EuCoO2 (Pbam)

The starting structure is that of CaCuO2 (P21212), with Ca replaced by Eu, and Cu replaced by Co.

Method
VASP relaxed the atoms and the lattice in PBE+U, with PBE PAW potentials (O, Co, Eu), a 520 eV cutoff, Gaussian smearing of 0.05 eV, U = 3.32 eV on Co d, U = 6 eV on Eu f and 4×2×7 k-points along the computed cell's own vectors. The spins are collinear and spin–orbit coupling is left out, so no moment has an orbital part. An atom's moment is the part within a sphere round it, so the atoms' moments needn't add up to the cell's. In a test, such moments on V to Ni lay typically 0.2 to 0.4 μB from measured ordered moments. In a test, a search of spin orders like the one below ended with antiparallel spins for three in four known antiferromagnets, and with parallel ones for seven in eight ferromagnets.

Computing times, on virtual CPUs of a shared Intel Xeon server
Method | k-points | Work | Runs | Total CPU time
PBE+U (VASP) | 4×2×7 | 1 cell of 16 atoms, relaxed | 21 | 26 h
A total includes any relaxation, mostly from another method's geometry, and further runs for band edges, spin states, other properties or references, whose cells and meshes can differ.

To within 0.02 Å, the relaxed crystal has the higher symmetry Cmmm. In a test of crystals so near a higher symmetry, about one in twenty had stopped over 1 meV per atom short of its minimum. The PBE+U formation energy is against the pure elements, each relaxed by the same method but with no U on Co. It includes the fitted corrections of Wang et al. (2021) that the Materials Project uses: −0.687 eV for each O and −1.638 eV for each Co. In a test on known compounds, such values lay typically 0.05 eV per atom from measured enthalpies, and over 0.18 in one case of ten. It doesn't show whether the crystal is stable against other compounds.

Results
Property | Method and value
Net spin moment of the 16-atom cell | PBE+U gives 0.00 μB
Formation energy | PBE+U gives −2.075 eV/atom
Volume | PBE+U gives 13.88 Å³ per atom

In PBE+U the state given has antiparallel spins that cancel, and a gap at the computed k-points. Its spins started with sizes of 4 μB on Co and 7 μB on Eu. The crystal was first relaxed from a start with parallel spins, and two other patterns of signs were then tried at that geometry. The lower lay 35 meV per atom of Co or Eu below the first state, so it was relaxed in its turn and is the one given. The first had parallel spins, with a net moment of 39.92 μB for this cell. An order that wasn't tried may lie lower. The relaxation kept the symmetry of the atoms and their starting spins. Any distortions of under 0.02 Å were then averaged out. The crystal started in the space group P21212 and ended in Pbam. That change may belong to this one state at 0 K, and need not be seen in a sample.

Structure
The crystal is orthorhombic (Pbam). Its 16-atom cell in JSON:
{"lattice_angstrom": [[5.6115, 0.0, 0.0], [0.0, 11.6129, 0.0], [0.0, 0.0, 3.4077]], "species": ["O", "O", "O", "O", "O", "O", "O", "O", "Co", "Co", "Co", "Co", "Eu", "Eu", "Eu", "Eu"], "fractional": [[0.7498, 0.2502, 0.0], [0.7462, 0.0003, 0.0], [0.2498, 0.2498, 0.0], [0.2502, 0.7498, 0.0], [0.7502, 0.7502, 0.0], [0.7538, 0.5003, 0.0], [0.2538, 0.9997, 0.0], [0.2462, 0.4997, 0.0], [0.5006, 0.878, 0.0], [0.9994, 0.378, 0.0], [0.0006, 0.622, 0.0], [0.4994, 0.122, 0.0], [0.0011, 0.865, 0.5], [0.5011, 0.635, 0.5], [0.9989, 0.135, 0.5], [0.4989, 0.365, 0.5]]}

Spin moments in μB, in the same order of atoms:
PBE+U: 0.00 0.00 0.00 0.00 0.00 0.00 0.00 0.00 2.58 2.58 −2.58 −2.58 6.69 −6.69 −6.69 6.69